Relaxed structures: SiC

Films of SiC with (001) faces were cut to different thicknesses. Each has the bulk's composition, and bare surfaces. The in-plane lattice was held at the bulk's, and all atoms relaxed.

The (001) surface of SiC (Fm-3m), 4.1 Å film, relaxed in PBE (Quantum ESPRESSO):
4
Lattice="2.8671 0 0 0 2.8671 0 0 0 15.0268" pbc="T T F"
C 0 0 6.454
Si 1.434 1.434 6.562
Si 0 0 8.464
C 1.434 1.434 8.572

The (001) surface of SiC (Fm-3m), 8.1 Å film, relaxed in PBE (Quantum ESPRESSO):
8
Lattice="2.8671 0 0 0 2.8671 0 0 0 19.0803" pbc="T T F"
C 0 0 6.446
Si 1.434 1.434 6.52
Si 0 0 8.496
C 1.434 1.434 8.536
C 0 0 10.544
Si 1.434 1.434 10.585
Si 0 0 12.56
C 1.434 1.434 12.635

The (001) surface of SiC (Fm-3m), 12.2 Å film, relaxed in PBE (Quantum ESPRESSO):
12
Lattice="2.8671 0 0 0 2.8671 0 0 0 23.1338" pbc="T T F"
C 0 0 6.45
Si 1.434 1.434 6.516
Si 0 0 8.493
C 1.434 1.434 8.544
C 0 0 10.558
Si 1.434 1.434 10.555
Si 0 0 12.579
C 1.434 1.434 12.575
C 0 0 14.59
Si 1.434 1.434 14.641
Si 0 0 16.618
C 1.434 1.434 16.684

The (001) surface of SiC (Fm-3m), 16.2 Å film, relaxed in PBE (Quantum ESPRESSO):
16
Lattice="2.8671 0 0 0 2.8671 0 0 0 27.1873" pbc="T T F"
C 0 0 6.456
Si 1.434 1.434 6.521
Si 0 0 8.496
C 1.434 1.434 8.554
C 0 0 10.575
Si 1.434 1.434 10.557
Si 0 0 12.58
C 1.434 1.434 12.589
C 0 0 14.598
Si 1.434 1.434 14.607
Si 0 0 16.63
C 1.434 1.434 16.612
C 0 0 18.633
Si 1.434 1.434 18.692
Si 0 0 20.666
C 1.434 1.434 20.732
